Crystal record: Cs2Ag2TiSe4 (P42/mcm)

This crystal was derived from Cs2Ag2TiS4 (P42/mcm) by replacing S by Se.

How was it computed?
PBEsol: plane-wave DFT (VASP), gave the structure
HSE06: hybrid DFT (VASP), at the PBEsol geometry
PET-MAD-S 1.6: machine-learned potential, relaxed for itself

Computing times, on virtual CPUs of a shared Intel Xeon server
Method | k-points | One run
PBEsol (VASP) | 3×3×2 | 5.3 min on 1 CPU
r2SCAN (VASP) | 3×3×2 | 8.2 min on 2 CPUs
HSE06 (VASP) | 2×2×1 | 7.3 min on 2 CPUs
PET-MAD-S 1.6 | n/a | under 1 s on 1 CPU
One run is the wall time to compute the 18-atom cell from scratch, at fixed geometry with those k-points, plus any analysis of its bands, orbitals and charges, which differs between methods.

What does the calculation predict?
Property | Method and value
Band gap (eV) | PBEsol gives 1.23, HSE06 gives 2.03
Formation energy (eV/atom) | PBEsol gives −0.949, PET-MAD-S 1.6 gives −1.122
Volume per atom (Å³) | PBEsol gives 29.30, PET-MAD-S 1.6 gives 30.60
Mean static permittivity | PBEsol gives 8.8

In PBEsol the gap is indirect; the valence edge is mainly Se p and Ag d; the conduction edge is mainly Ti d.

What is known of its stability?
At 0 K, PBEsol finds no imaginary vibration at the zone centre.

Where are the atoms?
The crystal is tetragonal (P42/mcm). Its primitive cell in fractional coordinates:
a, b, c = 6.125, 6.125, 14.057 Å; α, β, γ = 90°, 90°, 90°
Se 0.7224 0.7224 0.6463
Se 0.2776 0.2776 0.6463
Se 0.7224 0.7224 0.3537
Se 0.7224 0.2776 0.1463
Se 0.2776 0.7224 0.8537
Se 0.2776 0.2776 0.3537
Se 0.2776 0.7224 0.1463
Se 0.7224 0.2776 0.8537
Ti 0.5 0.5 0.75
Ti 0.5 0.5 0.25
Ag 0 0.5 0.75
Ag 0.5 0 0.75
Ag 0 0.5 0.25
Ag 0.5 0 0.25
Cs 0.7671 0.7671 0
Cs 0.2329 0.7671 0.5
Cs 0.7671 0.2329 0.5
Cs 0.2329 0.2329 0